Relaxed structures: Na2MoO4

In Na2MoO4, one O atom in 16 was replaced by N or F. All runs used one cell of 28 atoms, in which the atoms and the lattice relaxed.

Na2MoO4 (I41/amd), relaxed in r2SCAN (VASP):
{"group": "I4_1/amd", "origin": 2, "cell": {"a": 6.4, "c": 9.058}, "sites": [["Mo", "4a", 0, 0.25, 0.875], ["Na", "8d", 0, 0, 0.5], ["O", "16h", 0, 0.0234, 0.7617]]}

Na2MoO4 (started in I41/amd), relaxed in PBEsol (VASP):
{"group": "Fd-3m", "origin": 2, "cell": {"a": 9.089}, "sites": [["Mo", "8b", 0.125, 0.125, 0.625], ["Na", "16c", 0, 0, 0], ["O", "32e", 0.0122, 0.0122, 0.7378]]}

N substituting for O in Na2MoO4 (I41/amd), 1 in 16, spin-polarized, relaxed in r2SCAN (VASP):
28
Lattice="-0.0465 -4.5475 -4.5475 0 -4.5266 4.5266 -9.1008 -0.0463 -0.0463" pbc="T T T"
O -5.606 -3.557 -3.557
Na -1.148 -5.695 -3.386
Na -7.987 -3.428 -3.428
O -7.89 -5.803 -3.329
O -1.26 -3.336 -3.336
Mo -2.369 -2.353 -2.353
Mo -6.863 -6.833 -2.306
O -7.89 -7.855 -1.277
O -5.834 -5.81 -1.283
O -3.399 -3.354 -1.288
N -1.296 -1.293 -1.293
Na -1.148 -7.913 -1.168
Na -3.465 -5.711 -1.184
Na -5.721 -3.44 -1.162
O -8.098 -3.527 -1.054
Na -7.924 -1.142 -1.142
O -5.571 -1.055 -1.055
O -1.056 -5.536 -1.01
Mo -0.027 -4.511 0.016
Mo -4.535 -0.035 -0.035
O -8.098 -5.581 1
O -1.045 -3.485 1.042
O -3.497 -1.055 0.989
Na -5.721 -5.688 1.087
Na -3.415 -3.443 1.083
O -3.399 -5.815 1.173
O -5.799 -3.314 1.212
O -3.497 -3.538 3.472

N substituting for O in Na2MoO4 (I41/amd), 1 in 16, spin-polarized, relaxed in PBEsol (VASP):
28
Lattice="-0.0392 -4.5746 -4.5746 0 -4.5301 4.5301 -9.1231 -0.0392 -0.0392" pbc="T T T"
O -5.61 -3.58 -3.58
O -7.902 -5.832 -3.351
Na -1.155 -5.706 -3.415
Na -8.011 -3.449 -3.449
O -1.266 -3.357 -3.357
Mo -2.365 -2.36 -2.36
Mo -6.875 -6.859 -2.329
O -7.902 -7.881 -1.302
O -5.848 -5.834 -1.304
O -3.382 -3.369 -1.287
N -1.304 -1.311 -1.311
Na -1.155 -7.945 -1.176
Na -3.463 -5.723 -1.192
Na -5.727 -3.45 -1.175
O -8.113 -3.542 -1.06
Na -7.951 -1.147 -1.147
O -5.575 -1.055 -1.055
O -1.044 -5.553 -1.023
Mo -0.022 -4.527 0.003
Mo -4.546 -0.03 -0.03
O -8.113 -5.59 0.988
O -1.043 -3.497 1.033
O -3.515 -1.048 1
Na -5.727 -5.705 1.08
Na -3.421 -3.438 1.092
O -3.382 -5.818 1.161
O -5.819 -3.314 1.216
O -3.515 -3.53 3.483

F substituting for O in Na2MoO4 (I41/amd), 1 in 16, spin-polarized, relaxed in r2SCAN (VASP):
28
Lattice="-0.0525 -4.5017 -4.5017 0 -4.5449 4.5449 -9.1029 -0.052 -0.052" pbc="T T T"
O -5.619 -3.528 -3.528
Na -8.036 -3.385 -3.385
O -7.903 -5.781 -3.297
Na -1.168 -5.577 -3.336
O -1.242 -3.211 -3.211
Mo -2.493 -2.267 -2.267
O -5.838 -5.804 -1.259
O -7.903 -7.842 -1.236
Na -3.453 -5.71 -1.165
Na -5.746 -3.454 -1.151
O -3.4 -3.393 -1.248
Na -7.911 -1.161 -1.161
F -1.087 -1.223 -1.223
O -5.554 -1.074 -1.074
Na -1.168 -7.881 -1.032
O -1.05 -5.532 -0.987
O -8.101 -3.525 -1.019
Mo -0.036 -4.502 0.043
Mo -4.53 -0.046 -0.046
O -8.101 -5.564 1.02
O -3.493 -1.075 0.966
Na -5.746 -5.696 1.091
O -1.076 -3.479 1.066
Na -3.437 -3.437 1.108
O -3.4 -5.793 1.152
O -5.806 -3.34 1.205
Mo -6.833 -2.316 2.229
O -3.493 -3.579 3.47

F substituting for O in Na2MoO4 (I41/amd), 1 in 16, spin-polarized, relaxed in PBEsol (VASP):
28
Lattice="-0.058 -4.5149 -4.5149 0 -4.5616 4.5616 -9.1468 -0.0576 -0.0576" pbc="T T T"
O -5.645 -3.552 -3.552
Na -8.075 -3.402 -3.402
O -7.946 -5.808 -3.305
Na -1.183 -5.593 -3.327
O -1.245 -3.208 -3.208
Mo -2.51 -2.278 -2.278
O -5.881 -5.829 -1.267
O -3.427 -3.403 -1.271
F -1.098 -1.253 -1.253
O -7.946 -7.867 -1.246
Na -3.486 -5.732 -1.17
Na -5.779 -3.469 -1.16
Na -7.947 -1.163 -1.163
O -5.57 -1.078 -1.078
Na -1.183 -7.889 -1.032
O -1.056 -5.538 -0.976
O -8.144 -3.542 -1.02
Mo -4.542 -0.052 -0.052
Mo -0.034 -4.512 0.05
O -8.144 -5.581 1.019
O -3.508 -1.079 0.968
Na -5.779 -5.722 1.093
Na -3.451 -3.456 1.105
O -1.075 -3.489 1.072
O -3.427 -5.832 1.159
O -5.84 -3.352 1.21
Mo -6.868 -2.328 2.233
O -3.508 -3.593 3.482
